Relaxed structures: Si

In pure Si, one Si atom in 48 was replaced by Cd or Au. All runs used one cell of 48 atoms, in which the atoms and the lattice relaxed.

Si (P63/mmc), relaxed in r2SCANh:
{"group": "P6_3/mmc", "cell": {"a": 3.827, "c": 6.333}, "sites": [["Si", "4f", "1/3", "2/3", 0.0631]]}

Cd substituting for Si in Si (P63/mmc), 1 in 48, spin-polarized, relaxed in r2SCAN:
{"group": "R3", "cell": {"a": 13.299, "c": 19.137}, "sites": [["Cd", "3a", 0, 0, 0.8569], ["Si", "3a", 0, 0, 0.1883], ["Si", "3a", 0, 0, 0.3124], ["Si", "3a", 0, 0, 0.5218], ["Si", "3a", 0, 0, 0.6459], ["Si", "3a", 0, 0, 0.9867], ["Si", "9b", 0, 0.3342, 0.4785], ["Si", "9b", 0.0002, 0.8227, 0.8075], ["Si", "9b", 0.0005, 0.8331, 0.1472], ["Si", "9b", 0.0006, 0.8313, 0.6856], ["Si", "9b", 0.0006, 0.3335, 0.6874], ["Si", "9b", 0.0007, 0.4998, 0.9784], ["Si", "9b", 0.0007, 0.5002, 0.1869], ["Si", "9b", 0.0014, 0.501, 0.6463], ["Si", "9b", 0.1661, 0.1655, 0.4789], ["Si", "9b", 0.1662, 0.3336, 0.1879], ["Si", "9b", 0.1665, 0.8328, 0.8553], ["Si", "9b", 0.1667, 0.1665, 0.0238], ["Si", "9b", 0.1667, 0.6671, 0.0212], ["Si", "9b", 0.1676, 0.8322, 0.6444]]}

Cd substituting for Si in Si (P63/mmc), 1 in 48, spin-polarized, relaxed in PBEsol (doubtful):
{"group": "R3", "cell": {"a": 13.265, "c": 19.079}, "sites": [["Cd", "3a", 0, 0, 0.19], ["Si", "3a", 0, 0, 0.3193], ["Si", "3a", 0, 0, 0.5215], ["Si", "3a", 0, 0, 0.6457], ["Si", "3a", 0, 0, 0.8553], ["Si", "3a", 0, 0, 0.9793], ["Si", "9b", 0, 0.3344, 0.8118], ["Si", "9b", 0.0001, 0.5006, 0.8553], ["Si", "9b", 0.0001, 0.8243, 0.1412], ["Si", "9b", 0.0003, 0.8329, 0.4807], ["Si", "9b", 0.0005, 0.5, 0.5202], ["Si", "9b", 0.0006, 0.8311, 0.0191], ["Si", "9b", 0.0006, 0.3334, 0.0207], ["Si", "9b", 0.0009, 0.4999, 0.3116], ["Si", "9b", 0.0015, 0.5011, 0.9796], ["Si", "9b", 0.166, 0.1657, 0.8122], ["Si", "9b", 0.1663, 0.3337, 0.5211], ["Si", "9b", 0.1667, 0.1665, 0.3573], ["Si", "9b", 0.1668, 0.6672, 0.3545], ["Si", "9b", 0.1677, 0.8322, 0.9776]]}

Cd substituting for Si in Si (P63/mmc), 1 in 48, spin-polarized, relaxed in r2SCAN+rVV10:
{"group": "R3", "cell": {"a": 13.271, "c": 19.112}, "sites": [["Cd", "3a", 0, 0, 0.857], ["Si", "3a", 0, 0, 0.1884], ["Si", "3a", 0, 0, 0.3124], ["Si", "3a", 0, 0, 0.5218], ["Si", "3a", 0, 0, 0.6458], ["Si", "3a", 0, 0, 0.9866], ["Si", "9b", 0.0002, 0.823, 0.8074], ["Si", "9b", 0.0004, 0.833, 0.1473], ["Si", "9b", 0.0006, 0.5001, 0.1869], ["Si", "9b", 0.0007, 0.3335, 0.6874], ["Si", "9b", 0.0007, 0.8314, 0.6856], ["Si", "9b", 0.0007, 0.4998, 0.9783], ["Si", "9b", 0.0009, 0.3333, 0.8118], ["Si", "9b", 0.0014, 0.501, 0.6463], ["Si", "9b", 0.1661, 0.1656, 0.4788], ["Si", "9b", 0.1662, 0.3337, 0.1879], ["Si", "9b", 0.1664, 0.8329, 0.8554], ["Si", "9b", 0.1667, 0.6671, 0.0213], ["Si", "9b", 0.1668, 0.1665, 0.0239], ["Si", "9b", 0.1676, 0.8321, 0.6444]]}

Au substituting for Si in Si (P63/mmc), 1 in 48, spin-polarized, relaxed in r2SCAN:
{"group": "R3", "cell": {"a": 13.227, "c": 19.184}, "sites": [["Au", "3a", 0, 0, 0.195], ["Si", "3a", 0, 0, 0.3186], ["Si", "3a", 0, 0, 0.5222], ["Si", "3a", 0, 0, 0.6459], ["Si", "3a", 0, 0, 0.8536], ["Si", "3a", 0, 0, 0.9771], ["Si", "9b", 0.0003, 0.4994, 0.3116], ["Si", "9b", 0.0003, 0.8355, 0.1405], ["Si", "9b", 0.0009, 0.3336, 0.021], ["Si", "9b", 0.0009, 0.3336, 0.1449], ["Si", "9b", 0.0011, 0.8323, 0.0185], ["Si", "9b", 0.0011, 0.8326, 0.8115], ["Si", "9b", 0.0027, 0.5016, 0.9795], ["Si", "9b", 0.0049, 0.5024, 0.8557], ["Si", "9b", 0.1651, 0.6683, 0.1475], ["Si", "9b", 0.1662, 0.6673, 0.3542], ["Si", "9b", 0.1666, 0.3337, 0.5216], ["Si", "9b", 0.1667, 0.1662, 0.3582], ["Si", "9b", 0.168, 0.8318, 0.9775], ["Si", "9b", 0.1682, 0.3374, 0.8536]]}

Au substituting for Si in Si (P63/mmc), 1 in 48, spin-polarized, relaxed in PBEsol (doubtful):
{"group": "R3", "cell": {"a": 13.194, "c": 19.136}, "sites": [["Au", "3a", 0, 0, 0.195], ["Si", "3a", 0, 0, 0.3183], ["Si", "3a", 0, 0, 0.5221], ["Si", "3a", 0, 0, 0.6459], ["Si", "3a", 0, 0, 0.8537], ["Si", "3a", 0, 0, 0.9771], ["Si", "9b", 0.0003, 0.8366, 0.1405], ["Si", "9b", 0.0003, 0.4993, 0.3116], ["Si", "9b", 0.0011, 0.3337, 0.0211], ["Si", "9b", 0.0011, 0.3336, 0.1449], ["Si", "9b", 0.0013, 0.832, 0.0185], ["Si", "9b", 0.0013, 0.8325, 0.8115], ["Si", "9b", 0.0028, 0.5016, 0.9795], ["Si", "9b", 0.0056, 0.5028, 0.8558], ["Si", "9b", 0.165, 0.6687, 0.1477], ["Si", "9b", 0.1661, 0.6674, 0.3542], ["Si", "9b", 0.1666, 0.3338, 0.5217], ["Si", "9b", 0.1668, 0.1662, 0.3584], ["Si", "9b", 0.1682, 0.8316, 0.9772], ["Si", "9b", 0.1686, 0.3379, 0.8534]]}

Au substituting for Si in Si (P63/mmc), 1 in 48, spin-polarized, relaxed in r2SCAN+rVV10:
{"group": "R3", "cell": {"a": 13.202, "c": 19.16}, "sites": [["Au", "3a", 0, 0, 0.1951], ["Si", "3a", 0, 0, 0.3187], ["Si", "3a", 0, 0, 0.5222], ["Si", "3a", 0, 0, 0.6459], ["Si", "3a", 0, 0, 0.8535], ["Si", "3a", 0, 0, 0.977], ["Si", "9b", 0.0003, 0.4994, 0.3116], ["Si", "9b", 0.0003, 0.8358, 0.1405], ["Si", "9b", 0.0009, 0.3336, 0.0211], ["Si", "9b", 0.001, 0.3337, 0.1449], ["Si", "9b", 0.0011, 0.8323, 0.0185], ["Si", "9b", 0.0012, 0.8326, 0.8114], ["Si", "9b", 0.0027, 0.5016, 0.9795], ["Si", "9b", 0.0051, 0.5025, 0.8558], ["Si", "9b", 0.1651, 0.6684, 0.1476], ["Si", "9b", 0.1661, 0.6673, 0.3542], ["Si", "9b", 0.1666, 0.3338, 0.5216], ["Si", "9b", 0.1668, 0.1662, 0.3582], ["Si", "9b", 0.168, 0.8317, 0.9774], ["Si", "9b", 0.1683, 0.3376, 0.8536]]}

Au substituting for Si in Si (P63/mmc), 1 in 48, spin-polarized, relaxed in HSE06:
{"group": "R3", "cell": {"a": 13.219, "c": 19.157}, "sites": [["Au", "3a", 0, 0, 0.8621], ["Si", "3a", 0, 0, 0.1888], ["Si", "3a", 0, 0, 0.3126], ["Si", "3a", 0, 0, 0.52], ["Si", "3a", 0, 0, 0.6435], ["Si", "3a", 0, 0, 0.986], ["Si", "9b", 0.0004, 0.4994, 0.9782], ["Si", "9b", 0.0004, 0.8356, 0.8068], ["Si", "9b", 0.0009, 0.3336, 0.8116], ["Si", "9b", 0.001, 0.3336, 0.6877], ["Si", "9b", 0.0012, 0.8324, 0.6848], ["Si", "9b", 0.0012, 0.8325, 0.4781], ["Si", "9b", 0.0029, 0.5017, 0.6464], ["Si", "9b", 0.0053, 0.5024, 0.5225], ["Si", "9b", 0.1651, 0.6686, 0.8145], ["Si", "9b", 0.1662, 0.6673, 0.0208], ["Si", "9b", 0.1667, 0.3338, 0.1882], ["Si", "9b", 0.1669, 0.1662, 0.0251], ["Si", "9b", 0.1681, 0.8316, 0.6441], ["Si", "9b", 0.1684, 0.3377, 0.5202]]}
